Bi2S2Se (R3m)

Bi2S2Se was built from Sb2S2Se (R3m; itself made from Sb2SeTe2 by substitution) by replacing Sb by Bi.

Method
We optimised the atoms and lattice with plane-wave r2SCAN+D3(BJ) in VASP, keeping the symmetry. For comparison we relaxed it with the hybrid HSE06+D3(BJ) (VASP).

Computing times, on virtual CPUs of a shared Intel Xeon server
Method | k-points | One run
r2SCAN+D3(BJ) (VASP) | 7×7×7 | 2.2 min on 1 CPU
v2-sregTM (VASP) | 7×7×7 | 1.9 min on 1 CPU
r2SCAN+rVV10 (VASP) | 7×7×7 | 1.7 min on 1 CPU
M08-SO (VASP) | 4×4×4 | 3.9 min on 8 CPUs
HSE06+D3(BJ) (VASP) | 4×4×4 | 2.5 min on 16 CPUs
One run is the wall time to compute the 5-atom cell from scratch, at fixed geometry with those k-points, plus any analysis of its bands, orbitals and charges, which differs between methods. Semilocal runs correct the energies, forces and stresses of HSE06+D3(BJ) (VASP) for a coarse k-mesh, and a single run's time leaves them out.

Spin-orbit coupling is left out of the gap, though the crystal holds Bi. The formation energy's elemental references include the S8 molecule. A mobility here is the drift mobility that phonons alone allow, with no impurities, defects or alloy disorder; a Hall mobility can be 0.6 to 2 times that. It is from the Boltzmann equation at the r2SCAN+D3(BJ) geometry, with bands fitted to a separate HSE06 run and spin–orbit coupling added. The phonons and couplings are PBEsol's, as the program for them takes no meta-GGA. The phonons are adjusted to match the speeds of sound and zone-centre vibrations of r2SCAN+D3(BJ) (VASP), and PBEsol's permittivity is lowered by a rule tuned to measured ones. In tests with r2SCAN the mobility was 0.7 to 1.2 times the highest measured one for the purest crystals (Si, Ge, GaAs and InP). Across 33 crystals this ratio was typically 1.3, as it was with PBEsol, and between 0.8 and 5 in four cases out of five. A change of under about 10% can be numerical. HSE06+D3(BJ) (VASP): In tests on layered crystals, this functional made a layer's own lattice about 1% too small, and put the layers about 3% too close. The HSE06+D3(BJ) k-mesh is coarse, which can put its gap about 0.05 eV off.

Structure
The crystal is trigonal (R3m). Its primitive cell in POSCAR format:
Bi2S2Se
1.0
2.0268 3.5106 0
-2.0268 3.5106 0
0 -2.3404 9.4824
S Se Bi
2 1 2
Direct
0.7823 0.7823 0.3469
0.0017 0.0017 0.005
0.2138 0.2138 0.6413
0.3992 0.3992 0.1977
0.6031 0.6031 0.8092

Stability
At 0 K, r2SCAN+D3(BJ) finds no imaginary vibration at the zone centre.

Properties
Method | Band gap (eV) | Formation energy (eV/atom) | Volume per atom (Å³) | Electron mobility at 300 K (mean over directions), in cm²/(V s)
r2SCAN+D3(BJ) | 0.84 | −0.466 | 26.99 | 341
HSE06+D3(BJ) | 0.88 | −0.456 | 25.48 | n/a

In r2SCAN+D3(BJ) the gap is direct; the valence edge is mainly S p and Se p; the conduction edge is mainly Bi p. M08-SO typically makes a semiconductor's gap 1.7 eV too wide. The hybrid M08-SO in the program VASP disagrees on the band gap, giving 2.83 eV. Local-orbital PBEsol+D3(BJ) in the program SIESTA disagrees on the band gap, giving 0.19 eV.

Experiment
A sample of this composition has been made, with a cell that fits Pnma (quoted by Liang et al., 2022).